Relaxed structures: InGa4P2Sb3

In InGa4P2Sb3, every P atom was replaced by N or As. Each began in the structure of InGa4P2Sb3, and the atoms and the lattice relaxed within its symmetry.

InGa4As2Sb3 (R3m), relaxed in PBEsol (VASP):
{"group": "R3m", "cell": {"a": 4.261, "c": 52.183}, "sites": [["As", "3a", 0, 0, 0.0464], ["As", "3a", 0, 0, 0.2507], ["Ga", "3a", 0, 0, 0.2036], ["Ga", "3a", 0, 0, 0.5978], ["Ga", "3a", 0, 0, 0.8022], ["Ga", "3a", 0, 0, 0.9994], ["In", "3a", 0, 0, 0.3972], ["Sb", "3a", 0, 0, 0.4513], ["Sb", "3a", 0, 0, 0.6487], ["Sb", "3a", 0, 0, 0.8527]]}

InGa4As2Sb3 (R3m), held on the lattice of InGa4P2Sb3, relaxed in PBEsol (VASP):
{"group": "R3m", "cell": {"a": 4.198, "c": 51.452}, "sites": [["As", "3a", 0, 0, 0.7492], ["As", "3a", 0, 0, 0.9536], ["Ga", "3a", 0, 0, 0.0006], ["Ga", "3a", 0, 0, 0.1978], ["Ga", "3a", 0, 0, 0.4023], ["Ga", "3a", 0, 0, 0.7963], ["In", "3a", 0, 0, 0.6027], ["Sb", "3a", 0, 0, 0.1472], ["Sb", "3a", 0, 0, 0.3515], ["Sb", "3a", 0, 0, 0.5488]]}
